Relaxed structures: AgCu2PS4

In AgCu2PS4, one P atom in 4 was replaced by Li, Fe or Co. All runs used one cell of 32 atoms, in which the atoms and the lattice relaxed.

Li substituting for P in AgCu2PS4 (Pmn21), 1 in 4, relaxed in r2SCAN:
32
Lattice="0 -6.3257 -6.2323 0 6.3353 -6.2421 7.5725 0.0048 -6.2372" pbc="T T T"
S 5.454 -2.072 -13.332
S 3.789 0.874 -13.075
Cu 5.627 -4.218 -12.464
P 3.763 -1.16 -12.525
Cu 5.685 2.005 -12.384
S 3.738 -1.267 -10.426
S 3.834 5.064 -10.43
S 5.839 -4.044 -10.295
S 1.733 2.287 -10.3
S 5.836 2.035 -10.092
S 0 -1.104 -9.917
Cu 1.868 -2.136 -9.401
Cu 5.62 -2.049 -9.391
Cu 5.705 4.194 -9.406
Cu 1.952 4.281 -9.396
Ag 4.008 -5.302 -9.32
Ag 3.564 1.029 -9.325
Li 0 1.115 -9.311
S 0 -4.938 -7.254
S 5.463 -2.153 -7.056
S 2.119 -2.077 -7.094
S 0 1.379 -7.064
S 2.11 4.177 -7.061
S 3.783 0.869 -6.837
P 3.809 -1.165 -6.287
Cu 1.945 -4.223 -6.226
Ag 0 -0.902 -6.165
Cu 1.887 2 -6.147
Ag 0 5.425 -6.106
S 1.737 2.03 -3.855
S 0 -0.885 -3.604
P 0 1.142 -3.1

Li substituting for P in AgCu2PS4 (Pmn21), 1 in 4, relaxed in PBEsol:
32
Lattice="0 -6.2864 -6.1825 0 6.2787 -6.1747 7.4549 -0.0038 -6.1786" pbc="T T T"
S 5.417 -2.075 -13.209
S 3.737 0.886 -12.973
Cu 5.54 -4.19 -12.36
P 3.711 -1.153 -12.407
Cu 5.592 1.992 -12.251
S 3.684 -1.259 -10.297
S 3.771 5.024 -10.293
S 5.732 -4.034 -10.194
S 1.723 2.248 -10.19
S 5.712 2.021 -9.999
S 0 -1.127 -9.882
Cu 1.851 -2.133 -9.298
Cu 5.536 -2.048 -9.28
Cu 5.604 4.149 -9.294
Cu 1.919 4.235 -9.276
Ag 3.922 -5.293 -9.245
Ag 3.533 0.99 -9.241
Li 0 1.057 -9.236
S 0 -4.948 -7.159
S 5.402 -2.165 -6.995
S 2.038 -2.071 -7.03
S 0 1.359 -7.011
S 2.053 4.118 -6.991
S 3.718 0.89 -6.794
Cu 1.914 -4.186 -6.182
P 3.744 -1.149 -6.229
Ag 0 -0.877 -6.095
Cu 1.863 1.996 -6.072
Ag 0 5.347 -6.088
S 1.743 2.025 -3.82
S 0 -0.916 -3.603
P 0 1.118 -3.071

Li substituting for P in AgCu2PS4 (Pmn21), 1 in 4, relaxed in HSE06 (doubtful: this method may have relaxed the cell to another structure than the given one):
32
Lattice="0 -6.4438 -6.3308 0 6.3901 -6.2763 7.4855 -0.0268 -6.3036" pbc="T T T"
S 5.378 -2.138 -13.467
S 3.746 0.796 -13.228
P 3.721 -1.211 -12.671
Cu 5.582 -4.377 -12.628
Cu 5.661 2.081 -12.448
S 3.733 -1.323 -10.603
S 3.753 5.094 -10.575
S 6.392 -4.003 -10.52
S 1.093 2.414 -10.492
S 0 -1.252 -10.119
S 5.706 1.996 -10.129
Cu 1.856 -2.256 -9.478
Cu 5.622 -2.078 -9.497
Cu 5.63 4.161 -9.451
Cu 1.864 4.339 -9.47
Ag 4.476 -5.579 -9.434
Ag 3.01 0.838 -9.407
Li 0 0.78 -9.199
S 0 -5.063 -7.427
S 5.391 -2.209 -7.153
S 2.107 -2.111 -7.163
S 0 1.299 -7.072
S 2.095 4.208 -7.126
S 3.739 0.823 -6.925
P 3.765 -1.184 -6.367
Cu 1.903 -4.35 -6.324
Ag 0 -0.991 -6.217
Ag 0 5.522 -6.187
Cu 1.825 2.107 -6.145
S 1.78 2.023 -3.826
S 0 -0.759 -3.676
P 0 1.22 -3.145

Fe substituting for P in AgCu2PS4 (Pmn21), 1 in 4, spin-polarized, relaxed in r2SCAN:
32
Lattice="0 -6.2967 -6.2216 0 6.2905 -6.2152 7.6083 -0.0031 -6.2184" pbc="T T T"
S 5.492 -2.095 -13.266
S 3.822 0.848 -13.02
P 3.797 -1.174 -12.485
Cu 5.654 -4.244 -12.431
Cu 5.722 1.992 -12.351
S 3.763 -1.327 -10.401
S 3.846 4.966 -10.398
S 5.868 -4.114 -10.215
S 1.74 2.179 -10.211
S 5.91 2.071 -10.074
S 0 -0.945 -9.905
Cu 5.652 -2.051 -9.355
Cu 1.957 4.243 -9.352
Ag 3.891 -5.318 -9.309
Cu 1.852 -2.066 -9.344
Ag 3.717 0.976 -9.306
Fe 0 1.176 -9.316
Cu 5.756 4.228 -9.341
S 0 -4.928 -7.232
S 0 1.373 -7.135
S 2.117 -2.092 -7.048
S 5.471 -2.149 -7.046
S 2.138 4.144 -7.043
S 3.787 0.851 -6.802
P 3.811 -1.171 -6.267
Cu 1.954 -4.241 -6.212
Ag 0 5.304 -6.156
Ag 0 -0.916 -6.128
Cu 1.886 1.996 -6.132
S 1.698 2.074 -3.856
S 0 -0.871 -3.6
P 0 1.146 -3.082

Fe substituting for P in AgCu2PS4 (Pmn21), 1 in 4, spin-polarized, relaxed in PBEsol:
32
Lattice="0 -6.2398 -6.1767 0 6.2156 -6.152 7.4744 -0.0121 -6.1644" pbc="T T T"
S 5.444 -2.094 -13.151
S 3.766 0.851 -12.935
P 3.734 -1.171 -12.382
Cu 5.546 -4.213 -12.332
Cu 5.63 1.957 -12.222
S 3.695 -1.323 -10.289
S 3.779 4.904 -10.277
S 5.775 -4.114 -10.125
S 1.699 2.114 -10.113
S 5.781 2.061 -9.982
S 0 -0.89 -9.862
Cu 5.553 -2.061 -9.264
Cu 1.922 4.166 -9.252
Ag 3.807 -5.296 -9.244
Cu 1.807 -2.039 -9.248
Ag 3.667 0.932 -9.232
Fe 0 1.156 -9.236
Cu 5.668 4.189 -9.236
S 0 -4.922 -7.141
S 0 1.342 -7.106
S 5.403 -2.16 -6.995
S 2.03 -2.082 -6.987
S 2.072 4.068 -6.982
S 3.708 0.863 -6.77
Cu 1.928 -4.201 -6.168
P 3.741 -1.158 -6.217
Ag 0 -0.883 -6.06
Cu 1.845 1.969 -6.057
Ag 0 5.21 -6.117
S 1.693 2.073 -3.817
S 0 -0.899 -3.595
P 0 1.116 -3.044

Fe substituting for P in AgCu2PS4 (Pmn21), 1 in 4, spin-polarized, relaxed in HSE06:
32
Lattice="0 -6.3563 -6.2728 0 6.3304 -6.2464 7.6806 -0.013 -6.2596" pbc="T T T"
S 5.532 -2.116 -13.333
S 3.86 0.797 -13.11
P 3.839 -1.207 -12.573
Cu 5.707 -4.313 -12.516
Cu 5.764 1.972 -12.416
S 3.801 -1.359 -10.501
S 3.879 4.984 -10.488
S 5.91 -4.169 -10.276
S 1.77 2.174 -10.263
S 5.987 2.061 -10.112
S 0 -0.962 -10.002
Ag 3.918 -5.397 -9.389
Cu 1.868 -2.085 -9.412
Cu 5.706 -2.075 -9.424
Ag 3.762 0.946 -9.376
Fe 0 1.167 -9.37
Cu 1.975 4.269 -9.411
Cu 5.813 4.258 -9.399
S 0 -4.98 -7.315
S 0 1.408 -7.18
S 5.494 -2.161 -7.078
S 2.148 -2.103 -7.073
S 2.186 4.182 -7.065
S 3.821 0.81 -6.851
Cu 1.974 -4.3 -6.256
P 3.842 -1.194 -6.313
Ag 0 -0.893 -6.186
Cu 1.916 1.985 -6.156
Ag 0 5.346 -6.212
S 1.694 2.074 -3.852
S 0 -0.845 -3.629
P 0 1.154 -3.098

Co substituting for P in AgCu2PS4 (Pmn21), 1 in 4, relaxed in r2SCAN:
32
Lattice="0 -6.2701 -6.1643 0 6.2772 -6.1715 7.6115 0.0035 -6.1679" pbc="T T T"
S 5.496 -2.085 -13.136
S 3.814 0.853 -12.91
P 3.797 -1.165 -12.373
Cu 5.653 -4.227 -12.296
Cu 5.757 1.962 -12.288
S 3.764 -1.32 -10.293
S 3.847 4.953 -10.297
S 5.93 -4.113 -10.083
S 1.681 2.161 -10.087
S 5.926 2.085 -10.022
S 0 -0.87 -9.786
Cu 1.834 -2.033 -9.257
Cu 5.656 -2.041 -9.275
Co 0 1.174 -9.295
Cu 1.956 4.232 -9.279
Cu 5.777 4.24 -9.26
Ag 3.884 -5.257 -9.244
Ag 3.728 1.017 -9.248
S 0 -4.895 -7.167
S 0 1.383 -7.203
S 2.116 -2.088 -6.968
S 5.478 -2.137 -6.979
S 2.134 4.137 -6.982
S 3.797 0.85 -6.742
P 3.815 -1.168 -6.205
Cu 1.958 -4.231 -6.128
Ag 0 -0.846 -6.081
Cu 1.854 1.958 -6.12
Ag 0 5.281 -6.1
S 1.685 2.082 -3.854
S 0 -0.874 -3.575
P 0 1.14 -3.062

Co substituting for P in AgCu2PS4 (Pmn21), 1 in 4, relaxed in PBEsol:
32
Lattice="0 -6.2313 -6.1137 0 6.2306 -6.113 7.4897 -0.0004 -6.1134" pbc="T T T"
S 5.45 -2.079 -13.023
S 3.755 0.867 -12.824
P 3.736 -1.156 -12.266
Cu 5.559 -4.192 -12.197
Cu 5.658 1.943 -12.172
S 3.7 -1.299 -10.175
S 3.789 4.932 -10.175
S 5.81 -4.092 -9.993
S 1.679 2.139 -9.993
S 5.803 2.077 -9.934
S 0 -0.87 -9.733
Ag 3.807 -5.246 -9.169
Cu 1.807 -2.032 -9.167
Cu 5.565 -2.032 -9.18
Ag 3.683 0.985 -9.168
Co 0 1.156 -9.224
Cu 1.924 4.199 -9.18
Cu 5.683 4.199 -9.166
S 0 -4.898 -7.071
S 0 1.35 -7.144
S 2.039 -2.078 -6.909
S 5.421 -2.147 -6.919
S 2.069 4.084 -6.918
S 3.735 0.867 -6.71
P 3.754 -1.155 -6.152
Cu 1.93 -4.192 -6.084
Cu 1.832 1.944 -6.058
Ag 0 5.235 -6.058
Ag 0 -0.821 -6.016
S 1.687 2.078 -3.821
S 0 -0.901 -3.566
P 0 1.117 -3.028

Co substituting for P in AgCu2PS4 (Pmn21), 1 in 4, relaxed in HSE06:
32
Lattice="0 -6.3189 -6.1974 0 6.3234 -6.202 7.6719 0.0023 -6.1997" pbc="T T T"
S 5.518 -2.103 -13.179
S 3.844 0.812 -12.981
Cu 5.699 -4.289 -12.352
P 3.828 -1.185 -12.435
Cu 5.791 1.962 -12.358
S 3.798 -1.345 -10.372
S 3.874 4.976 -10.374
S 5.988 -4.156 -10.104
S 5.997 2.099 -10.061
S 1.683 2.165 -10.107
S 0 -0.828 -9.841
Ag 3.897 -5.328 -9.307
Cu 1.846 -2.031 -9.299
Cu 5.714 -2.032 -9.315
Ag 3.775 0.993 -9.309
Co 0 1.195 -9.342
Cu 1.958 4.289 -9.318
Cu 5.826 4.29 -9.301
S 0 1.392 -7.271
S 0 -4.929 -7.234
S 2.154 -2.105 -6.979
S 5.508 -2.138 -6.991
S 2.164 4.183 -6.993
S 3.828 0.81 -6.781
Cu 1.973 -4.292 -6.152
P 3.844 -1.187 -6.236
Cu 1.881 1.959 -6.159
Ag 0 -0.857 -6.138
Ag 0 5.349 -6.148
S 1.675 2.097 -3.861
S 0 -0.831 -3.612
P 0 1.164 -3.086
